Computed properties of CuIn4GaS8 (F-43m)

The starting structure is that of ZnIn2S4 (Fd-3m), with Zn replaced by equal parts of Cu and Ga in one ordered arrangement.

Method
Structure relaxed by PBE in the program GPAW. Relaxed separately: the machine-learned potential PET-OMAD-S.

Computing times, on virtual CPUs of a shared server
Method | k-points | One run
PBE (GPAW) | 5×5×5 | 2.8 min on 2 CPUs
r2SCAN (VASP) | 5×5×5 | not given
PET-OMAD-S | n/a | under 1 s on 1 CPU
One run is the wall time to compute the 14-atom cell from scratch, at fixed geometry with those k-points, plus any analysis of its bands, orbitals and charges, which differs between methods.

The density of states is a broadened average over interpolated bands, and can be 20% or more from the value at the Fermi level itself. The orbitals' densities at the program's own Fermi level add up to more than the PBE density of states. Two such values in three are over 10% too low, and some by half. The formation energy's elemental references include the S8 molecule. A review of the runs doubts the density of states, as the average over energy may be centred away from the program's own Fermi level.

Structure
data_CuIn4GaS8
_symmetry_space_group_name_H-M 'F-43m'
_symmetry_Int_Tables_number 216
_cell_length_a 10.699
_cell_length_b 10.699
_cell_length_c 10.699
_cell_angle_alpha 90
_cell_angle_beta 90
_cell_angle_gamma 90
loop_
_atom_site_label
_atom_site_fract_x
_atom_site_fract_y
_atom_site_fract_z
S1 0.1265 0.1265 0.3735
S2 0.1211 0.1211 0.8789
Cu1 0 0 0.5
Ga1 0.25 0.25 0.75
In1 0.131 0.131 0.131

Stability
At 0 K, local-orbital LDA in the program CP2K finds no imaginary vibration at the zone centre.

Properties
Property | Method and value
Formation energy (eV/atom) | PBE gives −0.545, PET-OMAD-S gives −0.578
Volume per atom (Å³) | PBE gives 21.87, PET-OMAD-S gives 20.87
Bulk modulus (GPa) | PET-OMAD-S gives 74
Density of states within 0.4 eV of E_F (states/eV per atom) | PBE gives 0.08
Shear modulus (GPa) | PET-OMAD-S gives 8
Highest phonon at Γ (cm⁻¹) | PET-OMAD-S gives 365

It has no band gap in PBE. Local-orbital LDA in the program CP2K disagrees on the shear modulus, giving 30 GPa.